Crystal record: Mg2PbSe4 (I-42m)

This crystal was derived from Mg2GeSe4 (I-42m) by replacing Ge by Pb.

Our DFT code relaxed the cell in r2SCAN, with our DFT code's soft PAW datasets, plane waves to 500 eV, Gaussian smearing of 0.02 eV. A copy was also relaxed with the hybrid HSE06 (our DFT code) and PBEsol (our DFT code).

Computing times, on virtual CPUs of a shared AMD EPYC server
Method | k-points | One run
r2SCAN (our DFT code) | 5×5×5 | 49 s on 1 CPU
PBEsol (our DFT code) | 5×5×5 | 26 s on 1 CPU
r2SCAN+SOC (our DFT code) | 5×5×5 | 95 s on 1 CPU
MS-PBEl (VASP) | 5×5×5 | not given
DD-r2SCANH (VASP) | 3×3×3 | not given
HSE06 (our DFT code) | 3×3×3 | 80 s on 1 CPU
One run is the wall time to compute the 7-atom cell from scratch, at fixed geometry with those k-points, plus any analysis of its bands, orbitals and charges, which differs between methods. One run of DD-r2SCANH (VASP) leaves out the run for its permittivity. Semilocal runs correct the energies, forces and stresses of HSE06 (our DFT code) for a coarse k-mesh, and a single run's time leaves them out.

Spin-orbit coupling is left out of the properties listed below, though the crystal holds Pb. The HSE06 k-mesh is coarse, which can put its gap about 0.05 eV off.

The crystal is tetragonal (I-42m). Its primitive cell in extended XYZ format, in Å:
7
Lattice="-2.9969 2.9969 5.743 2.9969 -2.9969 5.743 2.9969 2.9969 -5.743" pbc="T T T"
Mg 2.997 0 2.872
Mg 0 2.997 2.872
Pb 0 0 0
Se -1.41 1.41 7.15
Se 1.41 1.41 4.336
Se 1.41 -1.41 7.15
Se 1.587 1.587 -1.407

Band gap (eV): r2SCAN gives 1.08, HSE06 gives 1.80, PBEsol gives 0.56
Formation energy (eV/atom): r2SCAN gives −0.867, HSE06 gives −0.818, PBEsol gives −0.662
Volume per atom (Å³): r2SCAN gives 29.47, HSE06 gives 29.73, PBEsol gives 28.32
Bulk modulus (GPa): HSE06 gives 23, PBEsol gives 21
Harmonic-mean electron mass (m_e): r2SCAN gives 0.633
Harmonic-mean hole mass (m_e): r2SCAN gives 0.48, HSE06 gives 0.51, PBEsol gives 0.34

In r2SCAN the valence edge is mainly Se p; the conduction edge is mainly Se p and Pb s. Local-orbital rev-vdW-DF2 in the program CP2K has no result, as it failed a test of convergence. Local-orbital PBEsol+D3 in the program SIESTA has no result, as its relaxation didn't settle in 14 steps.

At 0 K, r2SCAN finds no imaginary vibration at the zone centre.